Relaxed structures: HfTiO4

Hydrostatic pressure was applied to HfTiO4. The atoms and the lattice relaxed at each pressure.

HfTiO4 (R-3m), at 5 GPa, relaxed in PBEsol (VASP):
{"group": "R-3m", "cell": {"a": 3.471, "c": 16.687}, "sites": [["Hf", "3a", 0, 0, 0], ["O", "6c", 0, 0, 0.1292], ["O", "6c", 0, 0, 0.3779], ["Ti", "3b", 0, 0, 0.5]]}

HfTiO4 (R-3m), at 10 GPa, relaxed in PBEsol (VASP):
{"group": "R-3m", "cell": {"a": 3.452, "c": 16.589}, "sites": [["Hf", "3a", 0, 0, 0], ["O", "6c", 0, 0, 0.1293], ["O", "6c", 0, 0, 0.3779], ["Ti", "3b", 0, 0, 0.5]]}

HfTiO4 (R-3m), at 15 GPa, relaxed in PBEsol (VASP):
{"group": "R-3m", "cell": {"a": 3.435, "c": 16.496}, "sites": [["Hf", "3a", 0, 0, 0], ["O", "6c", 0, 0, 0.1295], ["O", "6c", 0, 0, 0.378], ["Ti", "3b", 0, 0, 0.5]]}

HfTiO4 (R-3m), at 20 GPa, relaxed in PBEsol (VASP):
{"group": "R-3m", "cell": {"a": 3.419, "c": 16.409}, "sites": [["Hf", "3a", 0, 0, 0], ["O", "6c", 0, 0, 0.1296], ["O", "6c", 0, 0, 0.378], ["Ti", "3b", 0, 0, 0.5]]}
